Computed properties of Mg2Mo4NiRh5 (I4/mmm)

This crystal was modelled from MgMo2Rh3 (P4/mmm) by replacing 16.7% of the Rh by Ni in an ordered pattern.

Method
We optimised the atoms and lattice with plane-wave r2SCAN in VASP, keeping the symmetry. For comparison we relaxed it with the machine-learned potential MACE-MPA-0.

Computing times, on virtual CPUs of a shared Intel Xeon server
Method | k-points | One run
r2SCAN (VASP) | 8×8×8 | 3.2 min on 12 CPUs
MACE-MPA-0 | n/a | under 1 s on 1 CPU
One run is the wall time to compute the 12-atom cell from scratch, at fixed geometry with those k-points, plus any analysis of its bands, orbitals and charges, which differs between methods.

The properties listed below are for a state with no moment on Ni. The density of states is a broadened average over interpolated bands, and can be 20% or more from the value at the Fermi level itself.

Structure
The crystal is tetragonal (I4/mmm). Its primitive cell in fractional coordinates:
a, b, c = 3.936, 3.936, 11.503 Å; α, β, γ = 99.85°, 99.85°, 90°
Mg 0 0 0
Mg 0.5 0.5 0
Mo 0.1656 0.1656 0.3313
Mo 0.6656 0.6656 0.3313
Mo 0.3344 0.3344 0.6687
Mo 0.8344 0.8344 0.6687
Ni 0.25 0.75 0.5
Rh 0.75 0.25 0.5
Rh 0.0853 0.5853 0.1707
Rh 0.585 0.085 0.1701
Rh 0.4147 0.9147 0.8293
Rh 0.915 0.415 0.8299

Properties
Method | Formation energy (eV/atom) | Volume per atom (Å³) | Bulk modulus (GPa) | Density of states within 0.4 eV of E_F (states/eV per atom)
r2SCAN | −0.220 | 14.41 | n/a | 0.64
MACE-MPA-0 | −0.228 | 14.83 | 160 | n/a

It has no band gap in r2SCAN, and the states at the Fermi level are mainly Mo d and Rh d.

Stability
At 0 K, MACE-MPA-0 finds it unstable, with imaginary vibration in a supercell of 48 atoms (down to 29i cm⁻¹). Its r2SCAN energy of mixing from MgMo2Rh3 and MgMo2Ni3 in the P4/mmm structure is +10 meV/atom.